Crystal record: Nb3V (Fm-3m)

This crystal was modelled from V (Im-3m) by replacing 75% of the V by Nb in an ordered pattern.

Structure relaxed by PBE in the program VASP. Relaxed separately: the machine-learned potential PET-OMAD-S.

Computing times, on virtual CPUs of a shared server
Method | k-points | One run
PBE (VASP) | 10×10×10 | 46 s on 1 CPU
PET-OMAD-S | n/a | under 1 s on 1 CPU
One run is the wall time to compute the 4-atom cell from scratch, at fixed geometry with those k-points, plus any analysis of its bands, orbitals and charges, which differs between methods.

PBE: This metal's shear constants change too much with the k-mesh or smearing to give. The plasma energy is the unscreened one, from the bands' slopes on the Fermi surface, which was sampled on a fine grid of its own, and not on the k-mesh. It is not the plasmon's energy, which is shifted by transitions between bands. Among metals that have been measured, Drude fits to optical data mostly come within 10% of such values for simple and noble metals. They are up to about 40% lower for transition metals and their compounds, and lower still for strongly correlated ones. The product ρλ of resistivity and mean free path follows from the Fermi surface alone, which was sampled on a fine grid of its own, and not on the k-mesh. It assumes one mean free path λ for all electrons, and gives neither ρ nor λ by itself. The smaller it is, the less resistivity a thin film's or wire's surfaces add. As a guide to real films it is rough: among metals that have been measured, fits to resistivity against thickness match it for some, and are larger for most, at times tenfold.

Property | Method and value
Formation energy (eV/atom) | PBE gives 0.044, PET-OMAD-S gives 0.047
Volume per atom (Å³) | PBE gives 17.00, PET-OMAD-S gives 16.45
Drude plasma energy (mean over directions), in eV | PBE gives 7.89
Resistivity times mean free path, ρλ (mean over directions), in 10⁻¹⁶ Ω m² | PBE gives 4.26

It has no band gap in PBE, and the states at the Fermi level are mainly Nb d and V d.

At 0 K, PBE finds no imaginary vibration at the zone centre. In PBE it is unstable against its elements.

The crystal is cubic (Fm-3m). Its primitive cell in POSCAR format:
Nb3V
1.0
3.2398 3.2398 0
3.2398 0 3.2398
0 -3.2398 -3.2398
V Nb
1 3
Direct
0 0 0
0.25 0.25 0.75
0.5 0.5 0.5
0.75 0.75 0.25